Relaxed structures: Ge6SSe2Te3

In Ge6SSe2Te3, every Ge atom was replaced by Cd, Sn or Pb. Each began in the structure of Ge6SSe2Te3, and the atoms and the lattice relaxed within its symmetry.

Ge6SSe2Te3 (C2/m), unstable to distortion according to a learned potential, relaxed in LAK (VASP) (doubtful: this method may have relaxed the cell to another structure than the given one):
{"group": "C2/m", "cell": {"a": 23.362, "b": 4.18, "c": 7.299, "beta": 107.21}, "sites": [["Ge", "4i", 0.0584, 0.5, 0.8309], ["Ge", "4i", 0.0966, 0, 0.4149], ["Ge", "4i", 0.2188, 0.5, 0.7245], ["S", "2d", 0, 0.5, 0.5], ["Se", "4i", 0.1566, 0, 0.7963], ["Te", "2a", 0, 0, 0], ["Te", "4i", 0.1667, 0.5, 0.3252]]}

Cd6SSe2Te3 (C2/m), unstable to distortion according to a learned potential, relaxed in r2SCAN (VASP):
{"group": "C2/m", "cell": {"a": 21.601, "b": 4.121, "c": 7.312, "beta": 109.59}, "sites": [["Cd", "4i", 0.0764, 0, 0.7262], ["Cd", "4i", 0.0838, 0.5, 0.2764], ["Cd", "4i", 0.2471, 0, 0.2574], ["S", "2d", 0, 0.5, 0.5], ["Se", "4i", 0.1666, 0, 0.4719], ["Te", "2a", 0, 0, 0], ["Te", "4i", 0.1647, 0.5, 0.9565]]}

Cd6SSe2Te3 (C2/m), unstable to distortion according to a learned potential, relaxed in PBEsol (VASP):
{"group": "C2/m", "cell": {"a": 21.173, "b": 4.058, "c": 7.178, "beta": 109.09}, "sites": [["Cd", "4i", 0.0777, 0, 0.7213], ["Cd", "4i", 0.0845, 0.5, 0.2739], ["Cd", "4i", 0.2496, 0.5, 0.7393], ["S", "2d", 0, 0.5, 0.5], ["Se", "4i", 0.1667, 0, 0.4987], ["Te", "2a", 0, 0, 0], ["Te", "4i", 0.1643, 0.5, 0.9917]]}

Sn6SSe2Te3 (C2/m), relaxed in r2SCAN (VASP):
{"group": "C2/m", "cell": {"a": 22.611, "b": 4.362, "c": 7.52, "beta": 109.23}, "sites": [["S", "2d", 0, 0.5, 0.5], ["Se", "4i", 0.1667, 0, 0.8324], ["Sn", "4i", 0.0785, 0, 0.4319], ["Sn", "4i", 0.0837, 0.5, 0.896], ["Sn", "4i", 0.2488, 0.5, 0.7604], ["Te", "2a", 0, 0, 0], ["Te", "4i", 0.1644, 0.5, 0.332]]}

Sn6SSe2Te3 (C2/m), relaxed in PBEsol (VASP):
{"group": "C2/m", "cell": {"a": 22.33, "b": 4.311, "c": 7.421, "beta": 109.14}, "sites": [["S", "2d", 0, 0.5, 0.5], ["Se", "4i", 0.1669, 0, 0.8327], ["Sn", "4i", 0.0781, 0, 0.4329], ["Sn", "4i", 0.0838, 0.5, 0.8949], ["Sn", "4i", 0.2489, 0.5, 0.7607], ["Te", "2a", 0, 0, 0], ["Te", "4i", 0.164, 0.5, 0.3316]]}

Pb6SSe2Te3 (C2/m), relaxed in r2SCAN (VASP):
{"group": "C2/m", "cell": {"a": 23.212, "b": 4.47, "c": 7.736, "beta": 109.43}, "sites": [["Pb", "4i", 0.0786, 0, 0.4316], ["Pb", "4i", 0.0838, 0.5, 0.8962], ["Pb", "4i", 0.249, 0.5, 0.7599], ["S", "2d", 0, 0.5, 0.5], ["Se", "4i", 0.1668, 0, 0.8325], ["Te", "2a", 0, 0, 0], ["Te", "4i", 0.1644, 0.5, 0.3319]]}

Pb6SSe2Te3 (C2/m), relaxed in PBEsol (VASP):
{"group": "C2/m", "cell": {"a": 22.908, "b": 4.41, "c": 7.634, "beta": 109.43}, "sites": [["Pb", "4i", 0.0784, 0, 0.4322], ["Pb", "4i", 0.0838, 0.5, 0.8953], ["Pb", "4i", 0.249, 0.5, 0.7598], ["S", "2d", 0, 0.5, 0.5], ["Se", "4i", 0.167, 0, 0.8328], ["Te", "2a", 0, 0, 0], ["Te", "4i", 0.164, 0.5, 0.3314]]}

Pb6SSe2Te3 (C2/m), relaxed in LAK (VASP):
{"group": "C2/m", "cell": {"a": 23.72, "b": 4.567, "c": 7.919, "beta": 109.45}, "sites": [["Pb", "4i", 0.0788, 0, 0.7266], ["Pb", "4i", 0.0835, 0.5, 0.2717], ["Pb", "4i", 0.2488, 0.5, 0.7386], ["S", "2d", 0, 0.5, 0.5], ["Se", "4i", 0.1664, 0, 0.5012], ["Te", "2a", 0, 0, 0], ["Te", "4i", 0.1647, 0.5, 0.997]]}

Sn6SSe2Te3 (C2/m), held on the lattice of Ge6SSe2Te3, relaxed in r2SCAN (VASP):
{"group": "C2/m", "cell": {"a": 21.144, "b": 4.08, "c": 7.032, "beta": 109.27}, "sites": [["S", "2d", 0, 0.5, 0.5], ["Se", "4i", 0.1677, 0, 0.8335], ["Sn", "4i", 0.0776, 0, 0.4346], ["Sn", "4i", 0.084, 0.5, 0.8939], ["Sn", "4i", 0.2491, 0.5, 0.7601], ["Te", "2a", 0, 0, 0], ["Te", "4i", 0.1632, 0.5, 0.3313]]}

Sn6SSe2Te3 (C2/m), held on the lattice of Ge6SSe2Te3, relaxed in PBEsol (VASP):
{"group": "C2/m", "cell": {"a": 20.923, "b": 4.035, "c": 6.958, "beta": 109.27}, "sites": [["S", "2d", 0, 0.5, 0.5], ["Se", "4i", 0.1682, 0, 0.8338], ["Sn", "4i", 0.0771, 0, 0.4362], ["Sn", "4i", 0.0841, 0.5, 0.892], ["Sn", "4i", 0.2493, 0.5, 0.7593], ["Te", "2a", 0, 0, 0], ["Te", "4i", 0.1625, 0.5, 0.3306]]}
